Crystal record: Fe7InAl4 (P-3m1)

This crystal was modelled from Fe7GaAl4 (P-3m1) by replacing Ga by In.

We optimised the atoms and lattice with plane-wave r2SCAN, keeping the symmetry. For comparison we relaxed it with the hybrid HSE06 and PBEsol.

Computing times, on virtual CPUs of a shared Intel Xeon server
Method | k-points | One run
r2SCAN | 9×9×3 | 3.5 min on 1 CPU
PBEsol | 9×9×3 | 2.1 min on 1 CPU
r2SCAN (second run) | 9×9×3 | 86 s on 2 CPUs
HISS | 9×9×3 | 2.4 min on 16 CPUs
HSE06 | 9×9×3 | 1.9 min on 16 CPUs
PBEsol+DMFT (w2dynamics) | 10×10×4 | not given
One run is the wall time to compute the 12-atom cell from scratch, at fixed geometry with those k-points, plus any analysis of its bands, orbitals and charges, which differs between methods. DMFT's k-points and times are for primitive cells, which can have fewer atoms, and one run covers its bands and all the iterations of its loop.

r2SCAN tends to overstate a metal's moments. HSE06 tends to make a metal's bands too wide and its moments too large, so a GGA is often nearer to measurement. The density of states is a broadened average over interpolated bands, and can be 20% or more from the value at the Fermi level itself. Bulk Fe7InAl4 was computed with parallel spins. At its relaxed geometry under PBEsol, the lower of two antiparallel starts ends within 15 meV per magnetic atom, so the true order is left open. That test may not hold for r2SCAN, which finds much larger moments.

The crystal is trigonal (P-3m1). Its primitive cell in POSCAR format:
Fe7InAl4
1.0
4.2077 0 0
-2.1039 3.644 0
0 0 10.3442
Al Fe In
4 7 1
Direct
0.3333 0.6667 0.6703
0.6667 0.3333 0.3297
0.3333 0.6667 0.9244
0.6667 0.3333 0.0756
0 0 0
0 0 0.2325
0 0 0.7675
0.3333 0.6667 0.1786
0.6667 0.3333 0.8214
0.3333 0.6667 0.4101
0.6667 0.3333 0.5899
0 0 0.5

At 0 K, the machine-learned potential MACE-MPA-0 finds no imaginary vibration in a supercell of 48 atoms.

Property | Method and value
Formation energy (eV/atom) | r2SCAN gives −0.085, HSE06 gives −0.065, PBEsol gives −0.129
Spin moment per atom (μB) | r2SCAN gives 1.43, HSE06 gives 1.56, PBEsol gives 1.07
Volume per atom (Å³) | r2SCAN gives 13.22, HSE06 gives 13.72, PBEsol gives 12.50
Density of states within 0.4 eV of E_F (states/eV per atom) | r2SCAN gives 0.60, HSE06 gives 0.32, PBEsol gives 0.84

It has no band gap in r2SCAN, and the states at the Fermi level are mainly Fe d. It has none in HISS or HSE06 either. Dynamical mean-field theory (PBEsol+DMFT in w2dynamics; U = 6.6 eV and J = 0.82 eV on Fe d) describes the paramagnet at 600 K. Such results depend on U and J. The paramagnet is a bad metal, in which d electrons of Fe scatter too strongly to form quasiparticles, so it has no mass enhancement. It has unscreened d moments of up to 1.7 μB.